Relaxed structures: MgZn2O3

In MgZn2O3, every O atom was replaced by S, Se or Te. Each began in the structure of MgZn2O3, and the atoms and the lattice relaxed within its symmetry.

MgZn2S3 (P3m1), relaxed in PBE:
{"group": "P3m1", "cell": {"a": 3.906, "c": 9.593}, "sites": [["Mg", "1b", "1/3", "2/3", 0.3333], ["S", "1a", 0, 0, 0.2416], ["S", "1b", "1/3", "2/3", 0.5909], ["S", "1c", "2/3", "1/3", 0.9168], ["Zn", "1a", 0, 0, 0.996], ["Zn", "1c", "2/3", "1/3", 0.6713]]}

MgZn2Se3 (P3m1), relaxed in PBE:
{"group": "P3m1", "cell": {"a": 4.111, "c": 10.106}, "sites": [["Mg", "1b", "1/3", "2/3", 0.3335], ["Se", "1a", 0, 0, 0.2414], ["Se", "1b", "1/3", "2/3", 0.5911], ["Se", "1c", "2/3", "1/3", 0.9168], ["Zn", "1a", 0, 0, 0.9958], ["Zn", "1c", "2/3", "1/3", 0.6714]]}

MgZn2Te3 (P3m1), relaxed in PBE:
{"group": "P3m1", "cell": {"a": 4.438, "c": 10.944}, "sites": [["Mg", "1b", "1/3", "2/3", 0.3346], ["Te", "1a", 0, 0, 0.2394], ["Te", "1b", "1/3", "2/3", 0.5926], ["Te", "1c", "2/3", "1/3", 0.9165], ["Zn", "1a", 0, 0, 0.9946], ["Zn", "1c", "2/3", "1/3", 0.6721]]}
